NaPbSeI (R3m)

The starting structure is a calculated one from the Alexandria database (agm005190694).

How was it computed?
Structure relaxed by r2SCAN in the program VASP. Also run on that structure: the hybrid HSE06 (VASP).

Computing times, on virtual CPUs of a shared Intel Xeon server
Method | k-points | One run
r2SCAN (VASP) | 7×7×7 | 2.1 min on 1 CPU
r2SCAN+SOC (VASP) | 7×7×7 | 19 min on 1 CPU
rMS-RPBEl (VASP) | 7×7×7 | 4.3 min on 1 CPU
HSE06 (VASP) | 4×4×4 | 3 min on 4 CPUs
PBE0 (VASP) | 4×4×4 | 2.7 min on 4 CPUs
One run is the wall time to compute the 4-atom cell from scratch, at fixed geometry with those k-points, plus any analysis of its bands, orbitals and charges, which differs between methods.

Spin-orbit coupling is left out of the properties listed below, though the crystal holds I and Pb. The formation energy's elemental references include the I2 molecule. For the thermal conductivity, force constants were fitted to randomly displaced supercells, with k-meshes of their own, for the phonons' Boltzmann equation with three-phonon, four-phonon and isotope scattering. The crystal is perfect, ordered and at its 0 K volume, and conduction and scattering by electrons are left out. With r2SCAN or PBEsol, half of about 90 measured crystals came within a fifth and nine in ten within a factor of 2, not counting the softest and most anharmonic, for which no value is given. Heat that tunnels between modes is added, by Wigner's formula. Where no program gave Born charges under r2SCAN, PBEsol's were used, which in eleven tests changed a value by up to 4%. Where vibrations are sensitive to thermal motion, as here, PBEsol has typically come out a sixth too low. A learned potential lacks long-range dipole forces, and is typically 10 to 25% from DFT.

Where are the atoms?
data_NaPbSeI
_symmetry_space_group_name_H-M 'R3m'
_symmetry_Int_Tables_number 160
_cell_length_a 4.392
_cell_length_b 4.392
_cell_length_c 22.843
_cell_angle_alpha 90
_cell_angle_beta 90
_cell_angle_gamma 120
loop_
_atom_site_label
_atom_site_fract_x
_atom_site_fract_y
_atom_site_fract_z
Na1 0 0 0.9999
Se1 0 0 0.7428
I1 0 0 0.248
Pb1 0 0 0.4762

What is known of its stability?
At 0 K, PBEsol in the program VASP finds no imaginary vibration at the zone centre.

What does the calculation predict?
Property | r2SCAN | HSE06
Band gap (eV) | 2.38 | 2.63
Formation energy (eV/atom) | −1.099 | n/a
Volume per atom (Å³) | 31.80 | n/a
Mean lattice thermal conductivity at 300 K (W/(m K)) | 0.98 | n/a

In r2SCAN the gap is indirect.